Relaxed structures: TaZnAl2

One point defect at a time was put into TaZnAl2: Ta-on-Al antisite; Ta-on-Zn antisite; Ta vacancy. The perfect cell has 32 atoms. Its lattice was held, and the atoms relaxed.

TaZnAl2 (P4/mmm), relaxed in r2SCAN+SOC (our DFT code):
{"group": "P4/mmm", "cell": {"a": 3.972, "c": 3.861}, "sites": [["Al", "2e", 0, 0.5, 0.5], ["Ta", "1a", 0, 0, 0], ["Zn", "1c", 0.5, 0.5, 0]]}

A neutral Ta-on-Al antisite in TaZnAl2 (P4/mmm), 32-atom cell, relaxed in r2SCAN (our DFT code):
{"group": "Immm", "cell": {"a": 7.945, "b": 7.945, "c": 15.449}, "sites": [["Al", "2b", 0, 0.5, 0.5], ["Al", "2c", 0, 0, 0.5], ["Al", "2d", 0, 0.5, 0], ["Al", "4i", 0, 0, 0.2466], ["Al", "4j", 0, 0.5, 0.2475], ["Al", "8k", 0.25, 0.25, 0.25], ["Al", "8n", 0.2439, 0.2501, 0], ["Ta", "2a", 0, 0, 0], ["Ta", "8m", 0.2432, 0.5, 0.3733], ["Ta", "8m", 0.2452, 0, 0.3738], ["Zn", "8l", 0, 0.249, 0.3758], ["Zn", "8l", 0, 0.2506, 0.1239]]}

A neutral Ta-on-Al antisite in TaZnAl2 (P4/mmm), 32-atom cell, relaxed in PBEsol (our DFT code):
{"group": "Immm", "cell": {"a": 7.923, "b": 7.923, "c": 15.422}, "sites": [["Al", "2b", 0, 0.5, 0.5], ["Al", "2c", 0, 0, 0.5], ["Al", "2d", 0, 0.5, 0], ["Al", "4i", 0, 0, 0.2469], ["Al", "4j", 0, 0.5, 0.2476], ["Al", "8k", 0.25, 0.25, 0.25], ["Al", "8n", 0.2442, 0.2497, 0], ["Ta", "2a", 0, 0, 0], ["Ta", "8m", 0.2442, 0.5, 0.3733], ["Ta", "8m", 0.2449, 0, 0.3738], ["Zn", "8l", 0, 0.2498, 0.376], ["Zn", "8l", 0, 0.2506, 0.1237]]}

A neutral Ta-on-Al antisite in TaZnAl2 (P4/mmm), 32-atom cell, relaxed in BEEF-vdW (VASP):
{"group": "Immm", "cell": {"a": 8.018, "b": 8.018, "c": 15.598}, "sites": [["Al", "2b", 0, 0.5, 0.5], ["Al", "2c", 0, 0, 0.5], ["Al", "2d", 0, 0.5, 0], ["Al", "4i", 0, 0, 0.2469], ["Al", "4j", 0, 0.5, 0.2476], ["Al", "8k", 0.25, 0.25, 0.25], ["Al", "8n", 0.244, 0.2497, 0], ["Ta", "2a", 0, 0, 0], ["Ta", "8m", 0.2441, 0.5, 0.3731], ["Ta", "8m", 0.2449, 0, 0.3738], ["Zn", "8l", 0, 0.2497, 0.3759], ["Zn", "8l", 0, 0.2507, 0.1242]]}

A neutral Ta-on-Al antisite in TaZnAl2 (P4/mmm), 32-atom cell, relaxed in r2SCAN+SOC (our DFT code):
{"group": "Immm", "cell": {"a": 7.944, "b": 7.944, "c": 15.442}, "sites": [["Al", "2b", 0, 0.5, 0.5], ["Al", "2c", 0, 0, 0.5], ["Al", "2d", 0, 0.5, 0], ["Al", "4i", 0, 0, 0.2466], ["Al", "4j", 0, 0.5, 0.2474], ["Al", "8k", 0.25, 0.25, 0.25], ["Al", "8n", 0.2438, 0.25, 0], ["Ta", "2a", 0, 0, 0], ["Ta", "8m", 0.243, 0.5, 0.3732], ["Ta", "8m", 0.2452, 0, 0.3738], ["Zn", "8l", 0, 0.249, 0.3757], ["Zn", "8l", 0, 0.2504, 0.1238]]}

A neutral Ta-on-Zn antisite in TaZnAl2 (P4/mmm), 32-atom cell, relaxed in r2SCAN (our DFT code):
{"group": "I4/mmm", "cell": {"a": 7.945, "c": 15.449}, "sites": [["Al", "16n", 0, 0.2461, 0.3747], ["Al", "16n", 0, 0.2533, 0.126], ["Ta", "2b", 0, 0, 0.5], ["Ta", "8f", 0.25, 0.25, 0.25], ["Ta", "8h", 0.2467, 0.2467, 0], ["Zn", "2a", 0, 0, 0], ["Zn", "4c", 0, 0.5, 0], ["Zn", "4d", 0, 0.5, 0.25], ["Zn", "4e", 0, 0, 0.2507]]}

A neutral Ta-on-Zn antisite in TaZnAl2 (P4/mmm), 32-atom cell, relaxed in PBEsol (our DFT code):
{"group": "I4/mmm", "cell": {"a": 7.923, "c": 15.422}, "sites": [["Al", "16n", 0, 0.2467, 0.1251], ["Al", "16n", 0, 0.2532, 0.3741], ["Ta", "2a", 0, 0, 0], ["Ta", "8f", 0.25, 0.25, 0.25], ["Ta", "8h", 0.2469, 0.2469, 0.5], ["Zn", "2b", 0, 0, 0.5], ["Zn", "4c", 0, 0.5, 0], ["Zn", "4d", 0, 0.5, 0.25], ["Zn", "4e", 0, 0, 0.2495]]}

A neutral Ta-on-Zn antisite in TaZnAl2 (P4/mmm), 32-atom cell, relaxed in BEEF-vdW (VASP):
{"group": "I4/mmm", "cell": {"a": 8.018, "c": 15.598}, "sites": [["Al", "16n", 0, 0.2458, 0.375], ["Al", "16n", 0, 0.2535, 0.1259], ["Ta", "2b", 0, 0, 0.5], ["Ta", "8f", 0.25, 0.25, 0.25], ["Ta", "8h", 0.2468, 0.2468, 0], ["Zn", "2a", 0, 0, 0], ["Zn", "4c", 0, 0.5, 0], ["Zn", "4d", 0, 0.5, 0.25], ["Zn", "4e", 0, 0, 0.2502]]}

A neutral Ta-on-Zn antisite in TaZnAl2 (P4/mmm), 32-atom cell, relaxed in r2SCAN+SOC (our DFT code):
{"group": "I4/mmm", "cell": {"a": 7.944, "c": 15.442}, "sites": [["Al", "16n", 0, 0.2461, 0.1252], ["Al", "16n", 0, 0.2534, 0.3739], ["Ta", "2a", 0, 0, 0], ["Ta", "8f", 0.25, 0.25, 0.25], ["Ta", "8h", 0.2465, 0.2465, 0.5], ["Zn", "2b", 0, 0, 0.5], ["Zn", "4c", 0, 0.5, 0], ["Zn", "4d", 0, 0.5, 0.25], ["Zn", "4e", 0, 0, 0.2494]]}

A neutral Ta vacancy in TaZnAl2 (P4/mmm), 32-atom cell, relaxed in r2SCAN (our DFT code):
{"group": "I4/mmm", "cell": {"a": 7.945, "c": 15.449}, "sites": [["Al", "16n", 0, 0.2455, 0.122], ["Al", "16n", 0, 0.2522, 0.3764], ["Ta", "2b", 0, 0, 0.5], ["Ta", "4c", 0, 0.5, 0], ["Ta", "4d", 0, 0.5, 0.25], ["Ta", "4e", 0, 0, 0.2509], ["Zn", "8f", 0.25, 0.25, 0.25], ["Zn", "8h", 0.2451, 0.2451, 0]]}

A neutral Ta vacancy in TaZnAl2 (P4/mmm), 32-atom cell, relaxed in PBEsol (our DFT code):
{"group": "I4/mmm", "cell": {"a": 7.923, "c": 15.422}, "sites": [["Al", "16n", 0, 0.2452, 0.1218], ["Al", "16n", 0, 0.2521, 0.3762], ["Ta", "2b", 0, 0, 0.5], ["Ta", "4c", 0, 0.5, 0], ["Ta", "4d", 0, 0.5, 0.25], ["Ta", "4e", 0, 0, 0.2506], ["Zn", "8f", 0.25, 0.25, 0.25], ["Zn", "8h", 0.2454, 0.2454, 0]]}

A neutral Ta vacancy in TaZnAl2 (P4/mmm), 32-atom cell, relaxed in BEEF-vdW (VASP):
{"group": "I4/mmm", "cell": {"a": 8.018, "c": 15.598}, "sites": [["Al", "16n", 0, 0.2452, 0.1224], ["Al", "16n", 0, 0.2521, 0.3764], ["Ta", "2b", 0, 0, 0.5], ["Ta", "4c", 0, 0.5, 0], ["Ta", "4d", 0, 0.5, 0.25], ["Ta", "4e", 0, 0, 0.251], ["Zn", "8f", 0.25, 0.25, 0.25], ["Zn", "8h", 0.2433, 0.2433, 0]]}

A neutral Ta vacancy in TaZnAl2 (P4/mmm), 32-atom cell, relaxed in r2SCAN+SOC (our DFT code):
{"group": "I4/mmm", "cell": {"a": 7.944, "c": 15.442}, "sites": [["Al", "16n", 0, 0.2454, 0.122], ["Al", "16n", 0, 0.2523, 0.3764], ["Ta", "2b", 0, 0, 0.5], ["Ta", "4c", 0, 0.5, 0], ["Ta", "4d", 0, 0.5, 0.25], ["Ta", "4e", 0, 0, 0.2509], ["Zn", "8f", 0.25, 0.25, 0.25], ["Zn", "8h", 0.2451, 0.2451, 0]]}
